Relaxed structures: GePb2

One point defect at a time was put into GePb2: Pb vacancy (next to 4 Ge); Ge-on-Pb antisite (next to 2 Ge and 2 Pb); Ge vacancy. The perfect cell has 30 atoms. Its lattice was held, and the atoms relaxed.

A neutral Pb vacancy (next to 4 Ge) in GePb2 (I-4m2), 30-atom cell, relaxed in PBE:
{"group": "I-4", "cell": {"a": 10.4, "c": 20.443}, "sites": [["Ge", "4f", 0, 0.5, 0.5758], ["Ge", "8g", 0.0668, 0.1352, 0.0511], ["Ge", "8g", 0.0963, 0.2025, 0.4215], ["Pb", "2c", 0, 0.5, 0.25], ["Pb", "4e", 0, 0, 0.3422], ["Pb", "8g", 0.0861, 0.7102, 0.144], ["Pb", "8g", 0.0941, 0.7182, 0.857], ["Pb", "8g", 0.1126, 0.2132, 0.7498], ["Pb", "8g", 0.1177, 0.6948, 0.4955]]}

A neutral Ge-on-Pb antisite (next to 2 Ge and 2 Pb) in GePb2 (I-4m2), 30-atom cell, relaxed in PBE:
30
Lattice="-9.3022 4.6511 0 4.6511 9.3022 0 2.3255 -6.9767 -10.2214" pbc="T T T"
Pb 0 0 -10.192
Pb -0.148 -4.62 -10.046
Pb 0.148 4.62 -10.046
Pb 2.326 -4.623 -8.286
Pb -2.351 -0.09 -8.288
Pb 2.351 0.09 -8.288
Pb -2.326 4.623 -8.286
Ge 2.326 4.651 -8.262
Ge -2.336 -2.524 -6.807
Ge 2.336 2.524 -6.807
Ge 2.325 -2.272 -6.713
Ge -2.325 2.272 -6.713
Ge -2.326 6.977 -6.716
Pb -0.028 -2.345 -5.149
Pb -4.651 2.326 -5.123
Pb 0.028 2.345 -5.149
Pb 0.01 6.918 -5.14
Pb -4.661 7.035 -5.14
Ge 0 0 -3.535
Ge -0.028 4.624 -3.485
Ge -4.675 4.674 -3.548
Ge -4.623 9.33 -3.485
Ge 0.024 9.279 -3.548
Pb -2.33 0.092 -1.931
Pb -6.972 4.559 -1.931
Pb -2.378 4.627 -1.92
Pb 2.326 4.651 -1.941
Pb -2.273 9.326 -1.92
Pb -6.993 6.938 -0.02
Pb 2.342 7.015 -0.02

A neutral Ge vacancy in GePb2 (I-4m2), 30-atom cell, relaxed in PBE:
29
Lattice="-9.3022 4.6511 0 4.6511 9.3022 0 2.3255 -6.9767 -10.2214" pbc="T T T"
Pb 0 -4.651 -10.206
Pb -2.287 -0.002 -8.316
Pb -2.364 4.653 -8.316
Pb -6.928 0.021 -8.216
Pb 2.277 4.631 -8.216
Pb 2.326 0 -8.148
Ge -2.28 -2.316 -6.67
Ge -2.326 2.326 -6.734
Ge -2.371 6.967 -6.67
Ge 2.254 -2.35 -6.577
Ge 2.397 2.35 -6.577
Pb -4.621 2.259 -5.061
Pb -0.03 2.392 -5.061
Pb 0 6.977 -5.097
Pb -0.036 -2.495 -4.839
Pb -4.615 7.147 -4.839
Ge 0.037 0 -3.492
Ge -4.688 4.651 -3.492
Ge 0.071 4.689 -3.393
Ge -0.071 9.264 -3.393
Pb 2.85 4.655 -2.577
Pb -2.85 9.298 -2.577
Pb -2.35 4.762 -1.877
Pb 2.35 9.191 -1.877
Pb -6.977 4.651 -1.79
Pb 2.246 6.576 -0.111
Pb -6.973 7.33 -0.12
Pb -2.246 7.378 -0.111
Pb -2.329 11.274 -0.12
